Relaxed structures: GaSe

Biaxial strain was applied to a sheet of GaSe in its plane. Positive strain is tensile. Only the atoms relaxed in the strained cells.

A sheet of GaSe, -1.2% biaxial strain in its plane, relaxed in PBEsol (Quantum ESPRESSO):
4
Lattice="3.6966 0 0 -1.8483 3.2013 0 0 0 17.8181" pbc="T T F"
Se 1.848 1.067 6.5
Ga 0 0 7.694
Ga 0 0 10.125
Se 1.848 1.067 11.32

A sheet of GaSe, +1.2% biaxial strain in its plane, relaxed in PBEsol (Quantum ESPRESSO):
4
Lattice="3.7864 0 0 -1.8932 3.2791 0 0 0 17.8181" pbc="T T F"
Se 1.893 1.093 6.54
Ga 0 0 7.692
Ga 0 0 10.127
Se 1.893 1.093 11.279

A sheet of GaSe, +2.4% biaxial strain in its plane, relaxed in PBEsol (Quantum ESPRESSO):
4
Lattice="3.8313 0 0 -1.9156 3.318 0 0 0 17.8181" pbc="T T F"
Se 1.916 1.106 6.56
Ga 0 0 7.691
Ga 0 0 10.128
Se 1.916 1.106 11.259
